Relaxed structures from a DFT study of interstitial C in ZnO (P63mc)

They can include metastable forms and reference structures, such as a clean host or a free molecule. Learned potentials proposed many of the starting structures, and made any amorphous part.

A periodic cell (CO36Zn36, charge +2), relaxed in r2SCAN:
73
Lattice="9.7064 0 0 4.8532 8.406 0 0 0 10.4233" pbc="T T T"
Zn 6.481 1.871 0.018
O 13.772 8.022 1.594
O 9.87 1.639 1.743
O 4.779 4.774 1.949
O 3.218 1.893 1.951
O 6.246 1.981 1.996
O 8.137 4.541 1.979
O 11.319 4.584 1.958
O 6.667 7.376 1.964
O 9.78 7.443 1.978
C 8.936 0.783 2.115
Zn 4.756 0.887 2.606
Zn 9.732 3.6 2.563
Zn 3.267 3.724 2.616
Zn 6.388 3.849 2.567
Zn 8.203 6.402 2.613
Zn 5.055 6.531 2.643
Zn 1.869 0.763 2.658
Zn 11.08 6.297 2.732
Zn 7.5 1.32 3.25
O 9.707 3.641 4.519
O 6.438 3.741 4.548
O 1.578 0.897 4.567
O 4.809 0.905 4.579
O 3.227 3.725 4.573
O 8.143 6.481 4.573
O 11.341 6.516 4.598
O 4.833 6.582 4.561
O 7.911 0.988 5.052
Zn 3.193 1.866 5.214
Zn 8.095 4.608 5.203
Zn 11.307 4.611 5.227
Zn 4.823 4.698 5.203
Zn 6.528 7.421 5.201
Zn 9.707 1.823 5.291
Zn 12.936 7.44 5.3
Zn 9.708 7.469 5.275
Zn 6.197 2.001 5.44
O 6.522 7.415 7.145
O 3.249 1.851 7.165
O 8.087 4.623 7.166
O 4.856 4.655 7.157
O 11.33 4.65 7.178
O 9.722 7.448 7.225
O 9.748 1.845 7.256
O 6.356 1.915 7.339
O 12.947 7.444 7.267
Zn 8.021 0.972 7.687
Zn 1.676 0.86 7.76
Zn 3.25 3.712 7.793
Zn 9.71 3.741 7.796
Zn 4.9 6.512 7.762
Zn 8.112 6.479 7.826
Zn 11.319 6.495 7.835
Zn 4.794 0.885 7.91
Zn 6.46 3.784 7.9
O 1.71 0.861 9.733
O 8.071 0.998 9.7
O 4.939 6.514 9.731
O 3.267 3.714 9.767
O 9.759 3.736 9.786
O 8.164 6.488 9.795
O 11.405 6.525 9.837
O 4.875 0.899 9.865
O 6.488 3.748 9.859
Zn 9.785 1.829 10.023
Zn 13.037 7.513 10.084
Zn 3.26 1.864 10.401
Zn 8.133 4.634 10.415
Zn 11.384 4.647 10.394
Zn 4.853 4.676 10.391
Zn 6.542 7.425 10.403
Zn 9.761 7.436 10.41

A periodic cell (CO36Zn36, charge +4), relaxed in r2SCAN:
73
Lattice="9.7064 0 0 4.8532 8.406 0 0 0 10.4233" pbc="T T T"
O 9.71 1.295 1.939
O 3.288 1.893 1.877
O 6.422 1.888 1.874
O 4.855 4.612 1.874
O 8.071 4.654 1.932
O 11.332 4.651 1.936
O 9.702 7.476 1.938
O 5.977 7.754 1.941
O 13.432 7.755 1.942
C 4.856 8.405 1.905
Zn 4.853 0.941 2.564
Zn 3.251 3.725 2.564
Zn 6.452 3.717 2.566
Zn 9.698 3.929 2.643
Zn 8.255 6.425 2.641
Zn 11.139 6.421 2.647
Zn 1.967 1.137 2.888
Zn 7.727 1.108 2.889
Zn 4.85 6.129 2.893
O 4.865 0.944 4.522
O 3.251 3.742 4.523
O 6.476 3.739 4.524
O 9.715 3.724 4.53
O 8.081 6.552 4.527
O 11.352 6.553 4.526
O 1.634 0.945 4.698
O 8.093 0.942 4.694
O 4.865 6.539 4.695
Zn 8.077 4.664 5.215
Zn 11.359 4.664 5.216
Zn 9.719 7.504 5.214
Zn 3.32 1.918 5.282
Zn 6.418 1.915 5.283
Zn 9.717 1.906 5.29
Zn 4.867 4.599 5.284
Zn 6.511 7.466 5.292
Zn 12.93 7.463 5.291
O 3.255 1.879 7.204
O 6.446 1.875 7.207
O 9.703 1.886 7.236
O 4.85 4.641 7.207
O 8.089 4.668 7.159
O 11.322 4.67 7.159
O 6.489 7.46 7.239
O 9.707 7.467 7.157
O 12.924 7.458 7.237
Zn 1.641 0.948 7.748
Zn 4.852 6.504 7.749
Zn 4.846 0.914 7.816
Zn 8.06 0.943 7.75
Zn 3.217 3.738 7.818
Zn 6.481 3.738 7.814
Zn 9.706 3.774 7.797
Zn 8.125 6.514 7.796
Zn 11.289 6.516 7.801
O 1.638 0.945 9.759
O 4.862 0.925 9.777
O 8.092 0.942 9.76
O 3.237 3.746 9.779
O 6.486 3.742 9.776
O 9.715 3.761 9.803
O 4.867 6.536 9.759
O 8.119 6.528 9.803
O 11.316 6.53 9.806
Zn 9.719 1.889 10.082
Zn 6.501 7.47 10.079
Zn 12.937 7.465 10.086
Zn 3.261 1.881 10.322
Zn 6.468 1.877 10.318
Zn 4.865 4.663 10.319
Zn 8.08 4.662 10.357
Zn 11.35 4.664 10.36
Zn 9.718 7.493 10.362

A periodic cell (CO36Zn36), relaxed in r2SCAN:
73
Lattice="9.7064 0 0 4.8532 8.406 0 0 0 10.4233" pbc="T T T"
Zn 3.215 1.861 0.033
Zn 11.315 4.642 0.025
Zn 4.869 4.675 0.014
Zn 8.124 4.65 0.037
Zn 6.486 7.481 0.024
Zn 9.714 7.473 0.007
O 9.082 1.623 1.327
O 3.253 1.873 2.005
O 6.398 1.879 1.978
O 4.862 4.675 1.984
O 8.105 4.697 2.005
O 11.345 4.691 1.999
O 6.508 7.449 1.992
O 12.932 7.423 1.975
O 9.72 7.477 1.985
C 9.901 2.003 2.204
Zn 4.814 0.92 2.618
Zn 3.25 3.742 2.613
Zn 6.487 3.753 2.59
Zn 4.878 6.538 2.597
Zn 8.11 6.542 2.625
Zn 11.304 6.519 2.614
Zn 7.777 0.763 2.717
Zn 1.701 0.867 2.722
Zn 9.715 3.87 2.775
O 4.89 0.939 4.588
O 8.121 0.959 4.612
O 3.271 3.761 4.592
O 6.496 3.776 4.569
O 4.894 6.543 4.574
O 8.13 6.562 4.598
O 11.35 6.575 4.584
O 1.693 0.928 4.721
O 9.744 3.816 4.762
Zn 3.307 1.912 5.246
Zn 6.472 1.931 5.191
Zn 9.767 1.903 5.232
Zn 4.884 4.689 5.236
Zn 6.504 7.447 5.244
Zn 12.993 7.456 5.194
Zn 8.077 4.716 5.256
Zn 11.406 4.728 5.263
Zn 9.737 7.49 5.252
O 6.428 1.903 7.144
O 12.952 7.41 7.145
O 3.27 1.891 7.211
O 9.708 1.855 7.25
O 4.865 4.67 7.207
O 8.068 4.685 7.219
O 11.374 4.683 7.223
O 6.482 7.434 7.21
O 9.719 7.474 7.22
Zn 8.006 0.882 7.625
Zn 1.685 0.897 7.741
Zn 9.719 3.795 7.738
Zn 4.861 0.935 7.846
Zn 4.859 6.53 7.844
Zn 3.261 3.739 7.866
Zn 6.472 3.738 7.851
Zn 8.104 6.537 7.861
Zn 11.332 6.539 7.854
O 7.948 0.847 9.577
O 1.639 0.913 9.734
O 9.715 3.745 9.728
O 4.835 0.934 9.81
Zn 9.628 1.805 9.798
O 3.245 3.731 9.833
O 6.49 3.731 9.82
O 4.861 6.548 9.813
O 8.097 6.526 9.824
O 11.32 6.514 9.818
Zn 6.479 1.854 10.418
Zn 12.939 7.479 10.417

A periodic cell (CO36Zn36, charge +1, atomic moments summing to 0.8 μB), relaxed in r2SCAN:
73
Lattice="9.7064 0 0 4.8532 8.406 0 0 0 10.4233" pbc="T T T"
Zn 8.109 4.663 0.019
Zn 6.477 7.483 0.009
Zn 9.71 7.473 0
O 9.167 1.634 1.421
O 3.252 1.881 1.976
O 6.413 1.876 1.97
O 4.876 4.679 1.971
O 8.117 4.674 2.003
O 11.354 4.676 1.976
O 12.933 7.425 1.97
O 6.491 7.484 1.993
O 9.71 7.47 1.982
C 9.968 2.03 2.248
Zn 4.817 0.92 2.607
Zn 3.271 3.747 2.606
Zn 6.481 3.745 2.596
Zn 4.873 6.533 2.599
Zn 8.093 6.538 2.616
Zn 11.303 6.515 2.604
Zn 7.704 0.713 2.757
Zn 1.816 0.842 2.769
Zn 9.741 3.973 2.797
O 4.88 0.934 4.575
O 8.116 0.951 4.617
O 3.263 3.748 4.579
O 6.495 3.761 4.566
O 4.889 6.542 4.568
O 8.117 6.554 4.586
O 11.342 6.561 4.573
O 1.67 0.928 4.714
O 9.733 3.788 4.735
Zn 6.46 1.919 5.207
Zn 4.88 4.683 5.223
Zn 12.984 7.439 5.205
Zn 9.729 7.483 5.242
Zn 3.307 1.906 5.255
Zn 9.745 1.888 5.263
Zn 8.065 4.71 5.263
Zn 11.405 4.715 5.263
Zn 6.495 7.436 5.258
O 3.264 1.886 7.209
O 6.431 1.895 7.157
O 4.864 4.671 7.191
O 8.065 4.687 7.218
O 11.362 4.682 7.215
O 6.477 7.439 7.215
O 12.948 7.418 7.154
O 9.712 7.471 7.208
O 9.701 1.861 7.266
Zn 1.681 0.899 7.747
Zn 8.004 0.88 7.663
Zn 9.712 3.804 7.745
Zn 4.857 0.928 7.841
Zn 3.259 3.742 7.845
Zn 6.465 3.738 7.844
Zn 4.855 6.526 7.84
Zn 11.325 6.541 7.844
Zn 8.099 6.541 7.861
O 7.979 0.867 9.631
O 1.633 0.923 9.749
O 9.709 3.754 9.745
O 4.838 0.93 9.806
Zn 9.642 1.83 9.775
O 3.248 3.739 9.813
O 6.49 3.731 9.816
O 4.859 6.549 9.81
O 8.089 6.534 9.828
O 11.318 6.524 9.81
Zn 3.225 1.872 10.417
Zn 6.467 1.858 10.407
Zn 4.87 4.676 10.421
Zn 11.325 4.654 10.415
Zn 12.937 7.47 10.407

A periodic cell (CO36Zn36, charge +3, atomic moments summing to 0.8 μB), relaxed in r2SCAN:
73
Lattice="9.7064 0 0 4.8532 8.406 0 0 0 10.4233" pbc="T T T"
O 9.717 1.567 1.842
O 13.513 7.937 1.771
O 3.188 1.899 1.942
O 6.289 1.968 1.934
O 4.765 4.744 1.94
O 6.596 7.404 1.949
O 8.107 4.582 1.97
O 11.3 4.601 1.951
O 9.759 7.457 1.967
C 8.815 0.722 2.123
Zn 4.734 0.903 2.548
Zn 6.382 3.855 2.54
Zn 3.232 3.732 2.62
Zn 9.698 3.729 2.622
Zn 8.17 6.448 2.6
Zn 1.872 0.76 2.688
Zn 11.099 6.34 2.703
Zn 5.081 6.465 2.68
Zn 7.329 1.361 3.315
O 4.899 0.929 4.532
O 6.476 3.696 4.523
O 9.725 3.657 4.547
O 1.619 0.899 4.584
O 3.254 3.719 4.569
O 8.156 6.495 4.56
O 11.371 6.527 4.571
O 4.872 6.557 4.584
O 8.003 0.968 4.966
Zn 3.25 1.861 5.206
Zn 8.102 4.626 5.204
Zn 11.345 4.626 5.221
Zn 4.857 4.669 5.203
Zn 6.548 7.423 5.225
Zn 9.736 7.48 5.244
Zn 9.77 1.849 5.317
Zn 12.97 7.41 5.306
Zn 6.239 2.007 5.5
O 3.27 1.842 7.156
O 4.878 4.638 7.153
O 8.093 4.628 7.161
O 11.34 4.646 7.169
O 6.527 7.419 7.165
O 9.735 7.452 7.194
O 9.753 1.845 7.274
O 12.965 7.431 7.267
O 6.407 1.887 7.372
Zn 8.065 0.935 7.724
Zn 1.692 0.863 7.763
Zn 3.259 3.708 7.777
Zn 9.718 3.753 7.794
Zn 4.92 6.489 7.766
Zn 8.131 6.486 7.811
Zn 11.319 6.489 7.816
Zn 4.802 0.871 7.904
Zn 6.479 3.783 7.899
O 8.097 0.973 9.749
O 1.697 0.875 9.753
O 3.26 3.723 9.751
O 9.747 3.738 9.793
O 4.933 6.523 9.751
O 8.16 6.5 9.783
O 11.384 6.524 9.819
O 4.868 0.906 9.858
O 6.487 3.758 9.854
Zn 9.788 1.846 10.007
Zn 13.018 7.483 10.041
Zn 3.26 1.881 10.388
Zn 6.482 1.877 10.363
Zn 11.378 4.649 10.385
Zn 4.844 4.674 10.38
Zn 8.127 4.654 10.405
Zn 6.55 7.428 10.382
Zn 9.754 7.442 10.4

A periodic cell (CO36Zn36, charge +4), relaxed in r2SCAN:
73
Lattice="9.7064 0 0 4.8532 8.406 0 0 0 10.4233" pbc="T T T"
O 4.707 6.253 0.058
Zn 6.623 7.545 0.101
C 4.338 5.986 1.292
O 11.336 4.636 1.944
O 4.719 4.917 1.888
O 13.29 6.879 1.872
O 9.812 7.494 1.944
O 3.317 1.914 1.952
O 9.737 1.863 1.961
O 6.459 1.95 1.953
O 8.082 4.721 1.964
O 6.535 7.534 2.05
Zn 4.886 0.931 2.611
Zn 1.701 1.063 2.604
Zn 6.533 3.789 2.606
Zn 9.699 3.757 2.567
Zn 11.244 6.424 2.644
Zn 8.205 6.575 2.61
Zn 8.089 1.297 2.692
Zn 3.129 3.68 2.688
Zn 5.264 7.064 3.306
O 9.699 3.712 4.525
O 6.445 3.764 4.548
O 1.604 0.898 4.565
O 4.863 0.926 4.561
O 8.107 0.917 4.559
O 3.241 3.733 4.614
O 11.342 6.539 4.559
O 8.108 6.555 4.566
O 4.861 6.562 5.028
Zn 3.248 1.835 5.197
Zn 6.454 1.872 5.186
Zn 9.739 1.884 5.245
Zn 8.119 4.685 5.17
Zn 11.286 4.664 5.191
Zn 9.732 7.483 5.227
Zn 4.845 4.57 5.306
Zn 12.807 7.537 5.322
Zn 6.726 7.582 5.439
O 6.474 1.822 7.137
O 8.123 4.696 7.124
O 11.284 4.665 7.137
O 3.219 1.791 7.152
O 9.72 1.856 7.196
O 9.69 7.461 7.184
O 12.89 7.479 7.313
O 4.851 4.608 7.384
Zn 4.838 6.537 7.36
O 6.494 7.465 7.355
Zn 3.09 3.633 7.696
Zn 6.619 3.659 7.687
Zn 4.852 0.917 7.796
Zn 8.098 0.983 7.807
Zn 9.691 3.727 7.801
Zn 11.25 6.482 7.803
Zn 1.606 0.955 7.888
Zn 8.132 6.499 7.871
Zn 4.879 4.385 9.647
O 3.155 3.667 9.7
O 6.601 3.688 9.697
O 4.878 0.934 9.774
O 8.128 0.978 9.807
O 9.706 3.739 9.767
O 8.079 6.535 9.838
O 11.304 6.486 9.793
O 1.607 0.907 9.851
Zn 12.772 7.582 10.141
Zn 3.26 1.842 10.406
Zn 6.468 1.871 10.402
Zn 9.74 1.913 10.414
Zn 11.314 4.624 10.398
Zn 8.128 4.672 10.416
Zn 9.712 7.483 10.397

A periodic cell (CO36Zn36, charge +4), relaxed in r2SCAN:
73
Lattice="9.7064 0 0 4.8532 8.406 0 0 0 10.4233" pbc="T T T"
Zn 4.818 4.626 0.073
Zn 6.477 7.506 0.081
O 6.351 1.898 1.911
O 9.758 1.884 1.933
O 11.321 4.578 1.942
O 9.589 7.522 1.93
O 3.186 1.864 1.958
O 4.801 4.678 2.036
O 8.071 4.659 1.963
Zn 11.09 6.415 1.988
O 6.404 7.464 2.044
Zn 8.062 1.174 2.066
Zn 1.613 0.923 2.614
Zn 4.779 0.953 2.588
Zn 3.22 3.69 2.618
Zn 6.45 3.745 2.582
Zn 9.667 3.735 2.588
Zn 8.04 6.512 2.606
Zn 4.933 6.452 2.708
O 12.647 7.6 2.677
C 12.292 7.842 3.929
O 7.828 0.537 4.465
O 1.597 0.884 4.584
O 4.834 0.929 4.559
O 3.25 3.736 4.589
O 6.535 3.656 4.551
O 9.714 3.714 4.567
O 8.155 6.511 4.573
O 11.602 6.956 4.574
O 4.9 6.468 4.664
Zn 3.224 1.844 5.196
Zn 4.933 4.533 5.214
Zn 8.092 4.658 5.211
Zn 6.56 7.44 5.229
Zn 6.365 1.879 5.266
Zn 9.87 1.922 5.273
Zn 11.343 4.471 5.269
Zn 9.622 7.542 5.277
Zn 13.395 7.001 5.952
O 3.168 1.881 7.149
O 9.649 1.845 7.17
O 6.442 1.862 7.194
O 4.818 4.696 7.174
O 8.047 4.671 7.162
O 11.301 4.715 7.172
O 6.427 7.46 7.188
O 9.682 7.469 7.207
O 12.914 7.446 7.664
Zn 1.595 0.914 7.827
Zn 4.779 0.958 7.779
Zn 3.222 3.724 7.813
Zn 6.447 3.737 7.817
Zn 9.648 3.745 7.777
Zn 8.056 6.518 7.82
Zn 8.039 1.038 7.906
Zn 11.16 6.491 7.966
Zn 5.079 6.397 8.074
O 4.788 0.96 9.73
O 9.659 3.757 9.732
O 1.605 0.915 9.78
O 3.239 3.734 9.766
O 6.427 3.788 9.772
O 8.012 6.533 9.778
O 8.046 0.993 9.954
O 4.846 6.527 9.982
O 11.246 6.527 10.014
Zn 12.913 7.483 9.957
Zn 6.329 1.944 10.335
Zn 3.197 1.882 10.414
Zn 9.771 1.924 10.351
Zn 11.311 4.546 10.358
Zn 8.054 4.679 10.408
Zn 9.546 7.552 10.353

A periodic cell (CO36Zn36, charge +2), relaxed in r2SCAN:
73
Lattice="9.7064 0 0 4.8532 8.406 0 0 0 10.4233" pbc="T T T"
Zn 6.503 1.878 0.044
Zn 11.335 4.682 0.043
Zn 12.944 7.434 0.028
Zn 9.728 7.48 0.036
Zn 8.142 4.614 0.066
Zn 4.857 4.651 0.052
O 6.578 7.037 1.843
Zn 2.23 0.398 1.942
O 3.353 1.872 1.914
O 6.553 1.849 2.019
O 8.226 4.488 2.047
O 4.856 4.599 2.015
O 11.322 4.68 2.009
O 12.94 7.393 1.995
O 9.678 7.494 2.018
O 10.01 1.095 2.186
Zn 3.21 3.725 2.613
Zn 6.502 3.727 2.627
Zn 4.853 6.478 2.602
Zn 11.301 6.522 2.623
Zn 7.962 0.756 2.715
Zn 4.943 0.948 2.655
Zn 8.225 6.328 2.667
Zn 9.822 3.772 2.88
C 10.375 1.871 3.176
O 1.329 1.293 4.156
O 4.765 1.013 4.612
O 3.153 3.822 4.588
O 6.426 3.803 4.6
O 4.795 6.618 4.575
O 11.297 6.643 4.589
O 8.034 6.662 4.597
O 8.039 1.025 4.651
O 9.622 3.982 4.867
Zn 4.797 4.728 5.192
Zn 6.397 7.412 5.243
Zn 9.686 7.541 5.245
Zn 3.249 2.029 5.259
Zn 6.394 1.952 5.267
Zn 7.944 4.815 5.333
Zn 11.32 4.822 5.325
Zn 12.901 7.547 5.268
Zn 9.422 2.151 5.445
O 3.182 1.883 7.193
O 6.452 1.91 7.229
O 4.832 4.68 7.161
O 6.445 7.514 7.181
O 9.689 7.508 7.201
O 12.908 7.516 7.222
O 9.689 1.892 7.331
O 8.031 4.697 7.286
O 11.31 4.719 7.28
Zn 4.838 0.957 7.82
Zn 3.22 3.782 7.831
Zn 4.796 6.536 7.784
Zn 8.095 6.573 7.829
Zn 1.61 0.937 7.884
Zn 8.024 0.945 7.898
Zn 6.416 3.769 7.896
Zn 9.68 3.822 7.89
Zn 11.293 6.588 7.879
O 4.918 0.923 9.79
O 3.237 3.764 9.794
O 4.81 6.488 9.751
O 8.185 6.46 9.79
O 11.323 6.537 9.84
O 1.708 0.832 9.924
O 8.123 0.915 9.882
O 6.488 3.741 9.866
O 9.754 3.663 9.877
Zn 9.77 1.8 10.296
Zn 3.356 1.929 10.327
Zn 6.492 7.244 10.262

A periodic cell (CO36Zn36, charge +1, atomic moments summing to 0.8 μB), relaxed in r2SCAN:
73
Lattice="9.7064 0 0 4.8532 8.406 0 0 0 10.4233" pbc="T T T"
Zn 7.888 4.763 0.048
Zn 9.724 1.364 0.212
Zn 11.748 4.881 0.223
O 3.197 1.861 1.96
O 6.427 1.86 1.958
O 4.818 4.67 1.962
O 8.054 4.66 1.981
O 6.429 7.454 1.963
O 9.668 7.465 1.962
O 12.894 7.464 1.951
O 9.664 1.798 2.076
O 11.338 4.699 2.083
Zn 4.811 0.924 2.605
Zn 6.422 3.714 2.605
Zn 9.69 3.714 2.568
Zn 4.803 6.534 2.614
Zn 8.056 6.541 2.608
Zn 1.636 0.895 2.655
Zn 7.991 0.903 2.654
Zn 3.249 3.692 2.66
Zn 11.272 6.586 2.671
O 1.606 0.927 4.604
O 4.809 0.933 4.575
O 8.026 0.921 4.605
O 3.212 3.72 4.61
O 6.412 3.725 4.562
O 9.67 3.736 4.552
O 4.804 6.544 4.579
O 8.051 6.563 4.565
O 11.287 6.561 4.621
Zn 9.669 1.851 5.132
Zn 8.032 4.684 5.108
Zn 6.415 1.871 5.216
Zn 4.821 4.682 5.212
Zn 11.3 4.678 5.156
Zn 6.426 7.463 5.214
Zn 9.66 7.486 5.225
Zn 3.213 1.863 5.252
Zn 12.912 7.472 5.256
O 9.659 1.843 7.119
O 7.973 4.698 7.073
O 11.276 4.658 7.142
O 3.195 1.857 7.22
O 6.423 1.862 7.189
O 4.789 4.673 7.18
O 6.41 7.468 7.182
O 9.66 7.463 7.196
O 12.895 7.459 7.224
Zn 9.606 3.739 7.512
Zn 1.563 0.929 7.786
Zn 4.814 0.92 7.826
Zn 8.044 0.932 7.777
Zn 3.178 3.732 7.796
Zn 6.405 3.734 7.768
Zn 4.812 6.526 7.818
Zn 8.031 6.534 7.769
Zn 11.27 6.513 7.782
C 9.432 3.849 9.541
O 1.64 0.857 9.765
O 4.838 0.923 9.796
O 8.066 0.949 9.771
O 3.291 3.728 9.774
O 6.421 3.724 9.75
O 4.806 6.547 9.801
O 11.289 6.522 9.777
O 8.064 6.551 9.754
O 10.316 3.369 10.233
Zn 3.22 1.86 10.409
Zn 6.436 1.875 10.412
Zn 4.876 4.681 10.416
Zn 6.461 7.417 10.417
Zn 9.675 7.474 10.416
Zn 12.891 7.489 10.401

A periodic cell (CO36Zn36), relaxed in r2SCAN:
73
Lattice="9.7064 0 0 4.8532 8.406 0 0 0 10.4233" pbc="T T T"
Zn 6.419 1.84 0.035
Zn 4.819 4.628 0.008
Zn 11.299 4.655 0.049
Zn 9.697 7.428 0.044
Zn 8.05 4.631 0.06
Zn 12.919 7.431 0.055
O 6.512 7.369 1.821
O 3.301 1.892 1.896
O 6.451 1.831 1.993
O 9.701 1.799 1.975
O 8.077 4.604 2.023
O 11.306 4.632 2.019
O 4.84 4.665 1.989
O 9.69 7.426 2.012
O 12.952 7.439 2.038
Zn 1.692 0.868 2.15
Zn 4.844 0.892 2.624
Zn 3.229 3.721 2.626
Zn 6.437 3.69 2.641
Zn 9.7 3.664 2.624
Zn 4.905 6.53 2.553
Zn 8.066 6.484 2.64
Zn 11.315 6.502 2.631
Zn 8.056 0.92 2.677
O 2.109 0.711 4.19
O 5.159 7.872 4.273
C 0.9 0.581 4.618
O 4.825 0.851 4.589
O 7.89 0.979 4.635
O 3.225 3.708 4.607
O 6.394 3.666 4.602
O 9.711 3.692 4.607
O 8.099 6.398 4.606
O 11.349 6.51 4.605
Zn 8.058 4.514 5.216
Zn 11.315 4.649 5.247
Zn 4.785 4.776 5.203
Zn 9.671 7.401 5.207
Zn 12.932 7.505 5.211
Zn 3.336 1.893 5.261
Zn 6.33 1.863 5.293
Zn 9.469 1.94 5.42
Zn 6.323 6.58 5.412
O 3.132 1.793 7.195
O 4.764 4.553 7.242
O 8.024 4.623 7.198
O 11.259 4.645 7.219
O 6.432 7.387 7.225
O 9.682 7.427 7.184
O 12.91 7.458 7.183
O 6.381 1.825 7.259
O 9.581 1.885 7.369
Zn 1.501 0.862 7.798
Zn 4.769 0.869 7.834
Zn 3.142 3.67 7.837
Zn 6.409 3.698 7.849
Zn 4.762 6.436 7.812
Zn 8.092 6.485 7.826
Zn 11.301 6.515 7.832
Zn 7.971 0.879 7.897
Zn 9.644 3.77 7.906
O 1.584 0.898 9.805
O 4.831 0.873 9.798
O 3.188 3.722 9.805
O 6.444 3.703 9.826
O 4.796 6.49 9.783
O 8.117 6.47 9.783
O 11.312 6.509 9.812
O 8.03 0.882 9.858
O 9.681 3.719 9.866
Zn 3.238 1.853 10.343
Zn 6.464 7.382 10.278
Zn 9.643 1.837 10.401

A periodic cell (CO36Zn36), relaxed in r2SCAN:
73
Lattice="9.7064 0 0 4.8532 8.406 0 0 0 10.4233" pbc="T T T"
C 6.472 7.695 1.772
O 3.212 1.921 1.921
O 9.675 1.913 1.919
O 4.765 4.604 1.94
O 8.129 4.597 1.93
O 9.664 7.508 1.943
O 12.932 7.505 1.949
O 6.448 1.881 1.965
O 11.299 4.733 1.964
Zn 6.446 3.768 2.548
O 6.434 6.673 2.508
Zn 1.588 1.046 2.621
Zn 4.806 0.983 2.568
Zn 8.081 0.978 2.577
Zn 3.152 3.719 2.599
Zn 9.74 3.715 2.593
Zn 11.295 6.606 2.558
Zn 4.448 6.292 2.802
Zn 8.431 6.291 2.779
O 4.838 0.978 4.544
O 6.454 3.779 4.532
O 11.306 6.583 4.532
O 1.596 0.973 4.595
O 8.058 0.972 4.551
O 3.208 3.771 4.567
O 9.702 3.764 4.561
O 4.746 6.532 4.691
O 8.152 6.538 4.673
Zn 6.449 7.465 5.105
Zn 3.223 1.897 5.196
Zn 6.45 1.919 5.189
Zn 9.674 1.893 5.198
Zn 8.074 4.639 5.241
Zn 11.306 4.723 5.198
Zn 9.741 7.552 5.247
Zn 4.844 4.636 5.257
Zn 12.871 7.548 5.26
O 6.453 7.483 7.099
O 3.238 1.904 7.156
O 6.451 1.9 7.161
O 9.666 1.902 7.157
O 4.835 4.668 7.205
O 8.067 4.659 7.189
O 11.304 4.711 7.165
O 9.717 7.521 7.197
O 12.9 7.518 7.209
Zn 1.598 0.957 7.691
Zn 4.83 6.56 7.737
Zn 8.081 6.554 7.708
Zn 4.84 0.978 7.819
Zn 8.06 0.98 7.82
Zn 6.45 3.747 7.837
Zn 3.197 3.757 7.809
Zn 9.703 3.757 7.806
Zn 11.304 6.557 7.839
O 1.609 1.002 9.645
O 8.117 6.54 9.671
O 4.834 6.559 9.704
O 4.838 0.973 9.789
O 8.076 0.972 9.789
O 3.215 3.78 9.774
O 6.457 3.767 9.804
O 9.709 3.771 9.771
O 11.317 6.582 9.809
Zn 6.491 7.509 10.23
Zn 3.199 1.903 10.366
Zn 6.458 1.898 10.418
Zn 9.723 1.894 10.364
Zn 4.836 4.721 10.391
Zn 8.089 4.712 10.381
Zn 11.313 4.708 10.404
Zn 9.67 7.503 10.373
Zn 12.964 7.504 10.38
